Relaxed structures: WMo2Si6

One point defect at a time was put into WMo2Si6: Mo vacancy; W vacancy. The perfect cell has 36 atoms. Its lattice was held, and the atoms relaxed.

A neutral Mo vacancy in WMo2Si6 (C222), 36-atom cell, relaxed in r2SCAN (VASP):
{"group": "C2", "cell": {"a": 9.173, "b": 13.179, "c": 9.169, "beta": 120.01}, "sites": [["Mo", "2a", 0, 0.0821, 0], ["Mo", "2b", 0, 0.0843, 0.5], ["Mo", "2b", 0, 0.5842, 0.5], ["Mo", "4c", 0.2477, 0.4156, 0.9967], ["Mo", "4c", 0.2496, 0.4164, 0.4976], ["Si", "4c", 0.0791, 0.4227, 0.1596], ["Si", "4c", 0.0851, 0.9157, 0.6668], ["Si", "4c", 0.0875, 0.4175, 0.6683], ["Si", "4c", 0.0899, 0.9167, 0.1704], ["Si", "4c", 0.1595, 0.7437, 0.078], ["Si", "4c", 0.1657, 0.2506, 0.0865], ["Si", "4c", 0.1671, 0.0831, 0.3322], ["Si", "4c", 0.1678, 0.5832, 0.8347], ["Si", "4c", 0.1683, 0.2514, 0.5861], ["Si", "4c", 0.1691, 0.5856, 0.3245], ["Si", "4c", 0.1717, 0.7491, 0.5895], ["Si", "4c", 0.1758, 0.0805, 0.8319], ["W", "4c", 0.0021, 0.2514, 0.7511], ["W", "4c", 0.0037, 0.7498, 0.7533]]}

A neutral W vacancy in WMo2Si6 (C222), 36-atom cell, relaxed in r2SCAN (VASP):
{"group": "F222", "cell": {"a": 9.173, "b": 13.179, "c": 15.879}, "sites": [["Mo", "16k", 0.1213, 0.1668, 0.6255], ["Mo", "16k", 0.1257, 0.1682, 0.1243], ["Si", "8g", 0, 0, 0.1667], ["Si", "8g", 0, 0, 0.3335], ["Si", "16k", 0.1195, 0.1596, 0.4596], ["Si", "16k", 0.1198, 0.1664, 0.7915], ["Si", "16k", 0.1225, 0.1667, 0.291], ["Si", "16k", 0.1277, 0.169, 0.9604], ["Si", "16k", 0.2467, 0.0024, 0.5784], ["W", "4a", 0, 0, 0], ["W", "8i", 0.25, 0.0006, 0.75]]}
